Relaxed structures: InGa5P4As2

In InGa5P4As2, a fraction x of the In atoms was replaced by Al. Every composition used one cell of 24 atoms with 2 of these sites, and the atoms and the lattice relaxed.

InGa5P4As2 (Cm), relaxed in PBEsol (VASP):
{"group": "Cm", "cell": {"a": 6.826, "b": 3.956, "c": 19.373, "beta": 90.12}, "sites": [["As", "2a", 0.4998, 0.5, 0.37], ["As", "2a", 0.4999, 0.5, 0.8803], ["Ga", "2a", 0.0001, 0, 0.0067], ["Ga", "2a", 0.0001, 0, 0.4964], ["Ga", "2a", 0.1667, 0.5, 0.1667], ["Ga", "2a", 0.3334, 0, 0.3265], ["Ga", "2a", 0.3335, 0, 0.837], ["In", "2a", 0.1669, 0.5, 0.6658], ["P", "2a", 0.1665, 0.5, 0.0449], ["P", "2a", 0.1666, 0.5, 0.5346], ["P", "2a", 0.3332, 0, 0.205], ["P", "2a", 0.3333, 0, 0.7161]]}

InGa5P4As2 (Cm), relaxed in r2SCAN (VASP):
{"group": "Cm", "cell": {"a": 6.845, "b": 3.963, "c": 19.423, "beta": 90.07}, "sites": [["As", "2a", 0.0017, 0, 0.6301], ["As", "2a", 0.499, 0.5, 0.1197], ["Ga", "2a", 0.001, 0, 0.504], ["Ga", "2a", 0.1655, 0.5, 0.1629], ["Ga", "2a", 0.1682, 0.5, 0.6734], ["Ga", "2a", 0.3324, 0, 0.8333], ["Ga", "2a", 0.4986, 0.5, 0.9935], ["In", "2a", 0.3336, 0, 0.3341], ["P", "2a", 0.1662, 0.5, 0.7948], ["P", "2a", 0.167, 0.5, 0.2837], ["P", "2a", 0.3323, 0, 0.9551], ["P", "2a", 0.3344, 0, 0.4655]]}

AlInGa10P8As4 (Cm), relaxed in r2SCAN (VASP):
{"group": "Cm", "cell": {"a": 39.131, "b": 3.938, "c": 6.805, "beta": 99.95}, "sites": [["Al", "2a", 0.1664, 0, 0.8332], ["As", "2a", 0.0604, 0.5, 0.5617], ["As", "2a", 0.062, 0, 0.0622], ["As", "2a", 0.3133, 0.5, 0.8142], ["As", "2a", 0.3142, 0, 0.3109], ["Ga", "2a", 0.0826, 0, 0.4194], ["Ga", "2a", 0.0838, 0.5, 0.9154], ["Ga", "2a", 0.2496, 0.5, 0.7515], ["Ga", "2a", 0.2507, 0, 0.2468], ["Ga", "2a", 0.3352, 0, 0.668], ["Ga", "2a", 0.3365, 0.5, 0.1682], ["Ga", "2a", 0.4165, 0.5, 0.5844], ["Ga", "2a", 0.4169, 0, 0.083], ["Ga", "2a", 0.4971, 0, 0.4989], ["Ga", "2a", 0.4981, 0.5, 0.9992], ["In", "2a", 0.1668, 0.5, 0.3328], ["P", "2a", 0.1435, 0, 0.4926], ["P", "2a", 0.1452, 0.5, 0.9627], ["P", "2a", 0.2286, 0, 0.8945], ["P", "2a", 0.2325, 0.5, 0.3978], ["P", "2a", 0.3966, 0, 0.7304], ["P", "2a", 0.3975, 0.5, 0.2306], ["P", "2a", 0.4778, 0.5, 0.6465], ["P", "2a", 0.4783, 0, 0.1452]]}

AlGa5P4As2 (Cm), relaxed in PBEsol (VASP):
{"group": "Cm", "cell": {"a": 6.746, "b": 3.909, "c": 19.096, "beta": 90.11}, "sites": [["Al", "2a", 0.1668, 0.5, 0.6668], ["As", "2a", 0.4998, 0.5, 0.8756], ["As", "2a", 0.4998, 0.5, 0.3749], ["Ga", "2a", 0.0002, 0, 0.0036], ["Ga", "2a", 0.0003, 0, 0.5029], ["Ga", "2a", 0.1667, 0.5, 0.1668], ["Ga", "2a", 0.3333, 0, 0.8302], ["Ga", "2a", 0.3334, 0, 0.3297], ["P", "2a", 0.1667, 0.5, 0.0433], ["P", "2a", 0.1667, 0.5, 0.5428], ["P", "2a", 0.3332, 0, 0.7067], ["P", "2a", 0.3332, 0, 0.2066]]}

AlGa5P4As2 (Cm), relaxed in r2SCAN (VASP):
{"group": "Cm", "cell": {"a": 6.76, "b": 3.913, "c": 19.13, "beta": 90.08}, "sites": [["Al", "2a", 0.1668, 0.5, 0.6669], ["As", "2a", 0.4997, 0.5, 0.375], ["As", "2a", 0.4997, 0.5, 0.8754], ["Ga", "2a", 0.0002, 0, 0.5029], ["Ga", "2a", 0.0003, 0, 0.0034], ["Ga", "2a", 0.1668, 0.5, 0.1668], ["Ga", "2a", 0.3331, 0, 0.33], ["Ga", "2a", 0.3331, 0, 0.8302], ["P", "2a", 0.1668, 0.5, 0.5431], ["P", "2a", 0.1669, 0.5, 0.0432], ["P", "2a", 0.3333, 0, 0.7066], ["P", "2a", 0.3333, 0, 0.2068]]}
